Crystal record: V2SbTeS (P21/m)

The starting structure is that of Mo2SbS2 (P2_1/m), with Mo replaced by V and half of the S replaced by Te in one ordered arrangement.

The geometry is from PBEsol (our DFT code, 420 eV cutoff) under symmetry constraints. Values from the machine-learned potential SevenNet-l3i5 follow a separate relaxation.

Computing times, on virtual CPUs of a shared Intel Xeon (Granite Rapids) server
Method | k-points | One run
PBEsol (our DFT code) | 5×10×4 | 27 s on 8 CPUs
rSCAN (VASP) | 5×10×4 | not given
SevenNet-l3i5 | n/a | under 1 s on 1 CPU
One run is the wall time to compute the 10-atom cell from scratch, at fixed geometry with those k-points, plus any analysis of its bands, orbitals and charges, which differs between methods.

The density of states is a broadened average over interpolated bands, and can be 20% or more from the value at the Fermi level itself. The formation energy's elemental references include the S8 molecule.

data_V2SbTeS
_symmetry_space_group_name_H-M 'P21/m'
_symmetry_Int_Tables_number 11
_cell_length_a 6.592
_cell_length_b 3.31
_cell_length_c 9.03
_cell_angle_alpha 90
_cell_angle_beta 106.75
_cell_angle_gamma 90
loop_
_atom_site_label
_atom_site_fract_x
_atom_site_fract_y
_atom_site_fract_z
S1 0.4925 0.25 0.318
V1 0.1339 0.25 0.156
V2 0.3429 0.25 0.5156
Sb1 0.0003 0.75 0.3487
Te1 0.7276 0.25 0.0134

Property | PBEsol | SevenNet-l3i5
Formation energy (eV/atom) | −0.549 | −0.479
Bulk modulus (GPa) | n/a | 49
Density of states within 0.4 eV of E_F (states/eV per atom) | 0.62 | n/a

At 0 K, SevenNet-l3i5 finds no imaginary vibration in a supercell of 80 atoms.